Relaxed structures: ScNbGe

The outermost plane of Sc on both faces of a (001) film of ScNbGe was replaced by As, Sb or La. The film has 6 atoms in its cell. They relaxed, at the in-plane lattice that an earlier step gave it.

A (001) film of ScNbGe, about 7 Å thick (on the ordered crystal's own axes), relaxed in PBEsol (our DFT code):
6
Lattice="3.8749 0 0 0 3.8749 0 0 0 18.2085" pbc="T T F"
Sc 0 1.937 6.61
Ge 1.937 0 7.116
Nb 0 0 9.104
Nb 1.937 1.937 9.104
Ge 0 1.937 11.092
Sc 1.937 0 11.599

A (001) film of ScNbGe, about 7 Å thick (on the ordered crystal's own axes), relaxed in BEEF-vdW (VASP):
6
Lattice="3.8749 0 0 0 3.8749 0 0 0 18.2085" pbc="T T F"
Sc 0 1.937 6.564
Ge 1.937 0 7.068
Nb 0 0 9.104
Nb 1.937 1.937 9.104
Ge 0 1.937 11.14
Sc 1.937 0 11.645

A (001) film of ScNbGe, about 7 Å thick (on the ordered crystal's own axes), relaxed in r2SCAN (GPAW):
6
Lattice="3.8749 0 0 0 3.8749 0 0 0 18.2085" pbc="T T F"
Sc 0 1.937 6.571
Ge 1.937 0 7.091
Nb 0 0 9.104
Nb 1.937 1.937 9.104
Ge 0 1.937 11.117
Sc 1.937 0 11.638

A (001) film of ScNbGe, about 7 Å thick (on the ordered crystal's own axes), with As for the outermost Sc, relaxed in PBEsol (our DFT code):
6
Lattice="3.8749 0 0 0 3.8749 0 0 0 17.9862" pbc="T T F"
Ge 1.937 0 6.746
As 0 1.937 6.989
Nb 0 0 8.993
Nb 1.937 1.937 8.993
As 1.937 0 10.997
Ge 0 1.937 11.24

A (001) film of ScNbGe, about 7 Å thick (on the ordered crystal's own axes), with As for the outermost Sc, relaxed in BEEF-vdW (VASP):
6
Lattice="3.8749 0 0 0 3.8749 0 0 0 17.9862" pbc="T T F"
Ge 1.937 0 6.682
As 0 1.937 6.962
Nb 0 0 8.993
Nb 1.937 1.937 8.993
As 1.937 0 11.024
Ge 0 1.937 11.305

A (001) film of ScNbGe, about 7 Å thick (on the ordered crystal's own axes), with As for the outermost Sc, relaxed in r2SCAN (GPAW):
6
Lattice="3.8749 0 0 0 3.8749 0 0 0 17.9862" pbc="T T F"
Ge 1.937 0 6.717
As 0 1.937 6.976
Nb 0 0 8.993
Nb 1.937 1.937 8.993
As 1.937 0 11.01
Ge 0 1.937 11.27

A (001) film of ScNbGe, about 7 Å thick (on the ordered crystal's own axes), with Sb for the outermost Sc, relaxed in PBEsol (our DFT code):
6
Lattice="3.8749 0 0 0 3.8749 0 0 0 17.9862" pbc="T T F"
Sb 0 1.937 6.61
Ge 1.937 0 6.941
Nb 0 0 8.993
Nb 1.937 1.937 8.993
Ge 0 1.937 11.046
Sb 1.937 0 11.376

A (001) film of ScNbGe, about 7 Å thick (on the ordered crystal's own axes), with Sb for the outermost Sc, relaxed in BEEF-vdW (VASP):
6
Lattice="3.8749 0 0 0 3.8749 0 0 0 17.9862" pbc="T T F"
Sb 0 1.937 6.54
Ge 1.937 0 6.91
Nb 0 0 8.993
Nb 1.937 1.937 8.993
Ge 0 1.937 11.077
Sb 1.937 0 11.446

A (001) film of ScNbGe, about 7 Å thick (on the ordered crystal's own axes), with Sb for the outermost Sc, relaxed in r2SCAN (GPAW):
6
Lattice="3.8749 0 0 0 3.8749 0 0 0 17.9862" pbc="T T F"
Sb 0 1.937 6.583
Ge 1.937 0 6.927
Nb 0 0 8.993
Nb 1.937 1.937 8.993
Ge 0 1.937 11.059
Sb 1.937 0 11.403

A (001) film of ScNbGe, about 7 Å thick (on the ordered crystal's own axes), with La for the outermost Sc, relaxed in PBEsol (our DFT code):
6
Lattice="3.8749 0 0 0 3.8749 0 0 0 17.9862" pbc="T T F"
La 0 1.937 5.941
Ge 1.937 0 7.101
Nb 0 0 8.993
Nb 1.937 1.937 8.993
Ge 0 1.937 10.885
La 1.937 0 12.045

A (001) film of ScNbGe, about 7 Å thick (on the ordered crystal's own axes), with La for the outermost Sc, relaxed in BEEF-vdW (VASP):
6
Lattice="3.8749 0 0 0 3.8749 0 0 0 17.9862" pbc="T T F"
La 0 1.937 5.874
Ge 1.937 0 7.066
Nb 0 0 8.993
Nb 1.937 1.937 8.993
Ge 0 1.937 10.92
La 1.937 0 12.112
